Computed properties of CaCuNiP2 (I-4m2)

CaCuNiP2 was derived from BaAgNiP2 (I-4m2; itself made from BaNi2As2 by substitution) by replacing Ba by Ca, then replacing Ag by Cu.

How was it computed?
We optimised the atoms and lattice with plane-wave PBEsol in VASP, keeping the symmetry. For comparison we relaxed it with the machine-learned potential MACE-MPA-0.

Computing times, on virtual CPUs of a shared server
Method | k-points | One run
PBEsol (VASP) | 10×10×10 | 1.9 min on 1 CPU
r2SCAN (VASP) | 10×10×10 | 9.7 min on 2 CPUs
MACE-MPA-0 | n/a | under 1 s on 1 CPU
One run is the wall time to compute the 5-atom cell from scratch, at fixed geometry with those k-points, plus any analysis of its bands, orbitals and charges, which differs between methods.

The density of states is a broadened average over interpolated bands, and can be 20% or more from the value at the Fermi level itself. The properties listed below are for a state with no moment on Ni. The formation energy's elemental references include orthorhombic P.

Where are the atoms?
The crystal is tetragonal, I-4m2 (No. 119), with a = 3.897 Å, c = 9.446 Å. Its sites are P 4e (0, 0, 0.380); Ni 2c (0, 1/2, 1/4); Cu 2d (1/2, 0, 1/4); Ca 2a (0, 0, 0).

What does the calculation predict?
Formation energy (eV/atom): PBEsol gives −0.790, MACE-MPA-0 gives −0.707
Volume per atom (Å³): PBEsol gives 14.35, MACE-MPA-0 gives 15.03
Bulk modulus (GPa): MACE-MPA-0 gives 88
Density of states at E_F (states/eV per atom): PBEsol gives 0.25
Highest phonon at Γ (cm⁻¹): MACE-MPA-0 gives 314

It has no band gap in PBEsol, and the states at the Fermi level are mainly Ni d and P p.

What is known of its stability?
At 0 K, local-orbital BLYP in the program SIESTA finds no imaginary vibration at the zone centre.